Relaxed structures: K3ErI6

In K3ErI6, every Er atom was replaced by Sc or Lu. Each began in the structure of K3ErI6, and the atoms and the lattice relaxed within its symmetry.

K3ScI6 (Fm-3m), unstable to distortion according to a learned potential, relaxed in PBE (VASP):
{"group": "Fm-3m", "cell": {"a": 12.463}, "sites": [["I", "24e", 0, 0, 0.2316], ["K", "4b", 0, 0, 0.5], ["K", "8c", 0.25, 0.25, 0.25], ["Sc", "4a", 0, 0, 0]]}
